Computed properties of Ni3Au4 (Cm)

The starting structure is that of Au (Fm-3m), with 3/7 of the Au replaced by Ni in one ordered arrangement.

PBEsol: plane-wave DFT (VASP), gave the structure

Computing times, on virtual CPUs of a shared Intel Xeon server
Method | k-points | One run
PBEsol (VASP) | 14×14×5 | 3.7 min on 16 CPUs
One run is the wall time to compute the 7-atom cell from scratch, at fixed geometry with those k-points, plus any analysis of its bands, orbitals and charges, which differs between methods.

The density of states is a broadened average over interpolated bands, and can be 20% or more from the value at the Fermi level itself. The spins were started parallel.

The crystal is monoclinic (Cm). Its primitive cell in extended XYZ format, in Å:
7
Lattice="4.6569 -1.393 0.2463 4.6569 1.393 0.2463 -0.4034 0 7.634" pbc="T T T"
Ni 2.486 0 1.351
Ni 7.676 0 3.532
Ni 1.371 0 4.432
Au 9.163 0 0.589
Au 5.161 0 2.676
Au 3.867 0 5.383
Au 6.32 0 6.91

In PBEsol it is unstable against its elements.

Property | PBEsol
Formation energy (eV/atom) | 0.084
Spin moment per atom (μB) | 0.15
Volume per atom (Å³) | 14.19
Density of states within 0.4 eV of E_F (states/eV per atom) | 1.16

It has no band gap in PBEsol, and the states at the Fermi level are mainly Ni d.